Relaxed structures: ZrMo3Fe3Si6

Hydrostatic pressure was applied to ZrMo3Fe3Si6. The atoms and the lattice relaxed at each pressure.

ZrMo3Fe3Si6 (Cmm2), at 5 GPa, spin-polarized, not the ground state, relaxed in PBE:
{"group": "Cmm2", "cell": {"a": 5.061, "b": 8.947, "c": 8.065}, "sites": [["Fe", "2b", 0, 0.5, 0.7557], ["Fe", "4c", 0.25, 0.25, 0.2489], ["Mo", "2b", 0, 0.5, 0.25], ["Mo", "4c", 0.25, 0.25, 0.7476], ["Si", "2a", 0, 0, 0.1529], ["Si", "2a", 0, 0, 0.8511], ["Si", "4e", 0, 0.3315, 0.006], ["Si", "4e", 0, 0.3348, 0.493], ["Zr", "2a", 0, 0, 0.499]]}

ZrMo3Fe3Si6 (Cmm2), at 10 GPa, spin-polarized, not the ground state, relaxed in PBE:
{"group": "Cmm2", "cell": {"a": 5.021, "b": 8.867, "c": 8.007}, "sites": [["Fe", "2b", 0, 0.5, 0.7559], ["Fe", "4c", 0.25, 0.25, 0.2489], ["Mo", "2b", 0, 0.5, 0.25], ["Mo", "4c", 0.25, 0.25, 0.7476], ["Si", "2a", 0, 0, 0.1527], ["Si", "2a", 0, 0, 0.8516], ["Si", "4e", 0, 0.3311, 0.0063], ["Si", "4e", 0, 0.3344, 0.4927], ["Zr", "2a", 0, 0, 0.4988]]}

ZrMo3Fe3Si6 (Cmm2), at 15 GPa, spin-polarized, not the ground state, relaxed in PBE:
{"group": "Cmm2", "cell": {"a": 4.984, "b": 8.793, "c": 7.956}, "sites": [["Fe", "2b", 0, 0.5, 0.7559], ["Fe", "4c", 0.25, 0.25, 0.2489], ["Mo", "2b", 0, 0.5, 0.2501], ["Mo", "4c", 0.25, 0.25, 0.7475], ["Si", "2a", 0, 0, 0.1525], ["Si", "2a", 0, 0, 0.852], ["Si", "4e", 0, 0.3308, 0.0065], ["Si", "4e", 0, 0.3339, 0.4924], ["Zr", "2a", 0, 0, 0.4987]]}

ZrMo3Fe3Si6 (Cmm2), at 20 GPa, spin-polarized, not the ground state, relaxed in PBE:
{"group": "Cmm2", "cell": {"a": 4.952, "b": 8.723, "c": 7.909}, "sites": [["Fe", "2b", 0, 0.5, 0.7558], ["Fe", "4c", 0.25, 0.25, 0.2489], ["Mo", "2b", 0, 0.5, 0.2503], ["Mo", "4c", 0.25, 0.25, 0.7475], ["Si", "2a", 0, 0, 0.1523], ["Si", "2a", 0, 0, 0.8525], ["Si", "4e", 0, 0.3307, 0.0066], ["Si", "4e", 0, 0.3335, 0.4922], ["Zr", "2a", 0, 0, 0.4986]]}
